Relaxed structures: MgZrRhZn

Films of MgZrRhZn with (110) faces were cut to different thicknesses. Each has the bulk's composition, and bare surfaces. The in-plane lattice was held at the bulk's, and all atoms relaxed.

The (110) surface of MgZrRhZn (F-43m), 4.5 Å film, relaxed in r2SCAN (VASP):
8
Lattice="6.4567 0 0 0 4.5656 0 0 0 15.2697" pbc="T T F"
Mg 3.313 2.283 6.337
Zr 6.384 2.283 6.459
Zn 1.575 0 6.561
Rh 4.869 0 6.938
Rh 1.641 2.283 8.332
Zn 4.804 2.283 8.709
Zr 3.156 0 8.81
Mg 0.084 0 8.932

The (110) surface of MgZrRhZn (F-43m), 4.5 Å film, relaxed in PBEsol (VASP):
8
Lattice="6.4202 0 0 0 4.5398 0 0 0 15.2697" pbc="T T F"
Mg 3.293 2.27 6.292
Zr 6.342 2.27 6.479
Zn 1.538 0 6.593
Rh 4.877 0 6.945
Rh 1.667 2.27 8.324
Zn 4.748 2.27 8.676
Zr 3.132 0 8.79
Mg 0.083 0 8.978

The (110) surface of MgZrRhZn (F-43m), 6.8 Å film, relaxed in r2SCAN (VASP):
12
Lattice="6.4567 0 0 0 4.5656 0 0 0 17.5393" pbc="T T F"
Zn 1.679 0 6.344
Mg 3.285 2.283 6.381
Zr 0.001 2.283 6.559
Rh 4.81 0 6.73
Zr 3.175 0 8.77
Mg 6.454 0 8.77
Rh 1.525 2.283 8.77
Zn 4.805 2.283 8.77
Rh 4.81 0 10.81
Zr 0.001 2.283 10.98
Zn 1.679 0 11.196
Mg 3.285 2.283 11.158

The (110) surface of MgZrRhZn (F-43m), 6.8 Å film, relaxed in PBEsol (VASP):
12
Lattice="6.4202 0 0 0 4.5398 0 0 0 17.5393" pbc="T T F"
Zn 1.651 0 6.372
Mg 3.262 2.27 6.362
Zr 6.414 2.27 6.604
Rh 4.803 0 6.739
Mg 0.012 0 8.77
Zr 3.161 0 8.77
Rh 1.561 2.27 8.77
Zn 4.739 2.27 8.77
Rh 4.803 0 10.8
Zr 6.414 2.27 10.935
Zn 1.651 0 11.167
Mg 3.262 2.27 11.177

The (110) surface of MgZrRhZn (F-43m), 9.1 Å film, relaxed in r2SCAN (VASP):
16
Lattice="6.4567 0 0 0 4.5656 0 0 0 19.809" pbc="T T F"
Mg 3.272 2.283 6.401
Zn 1.605 0 6.549
Zr 6.412 2.283 6.46
Rh 4.837 0 6.75
Rh 1.581 2.283 8.64
Zn 4.861 2.283 8.698
Mg 0.012 0 8.818
Zr 3.247 0 8.801
Zr 0.019 2.283 11.008
Mg 3.24 2.283 10.991
Zn 1.633 0 11.111
Rh 4.809 0 11.169
Rh 1.609 2.283 13.059
Zr 3.183 0 13.349
Zn 4.833 2.283 13.26
Mg 0.043 0 13.408

The (110) surface of MgZrRhZn (F-43m), 9.1 Å film, relaxed in PBEsol (VASP):
16
Lattice="6.4202 0 0 0 4.5398 0 0 0 19.809" pbc="T T F"
Mg 3.254 2.27 6.384
Zr 6.373 2.27 6.484
Zn 1.584 0 6.595
Rh 4.822 0 6.777
Rh 1.592 2.27 8.624
Zn 4.816 2.27 8.682
Mg 0.013 0 8.842
Zr 3.227 0 8.821
Zr 0.017 2.27 10.988
Mg 3.223 2.27 10.967
Zn 1.606 0 11.127
Rh 4.802 0 11.185
Rh 1.612 2.27 13.032
Zn 4.795 2.27 13.214
Zr 3.163 0 13.325
Mg 0.044 0 13.425
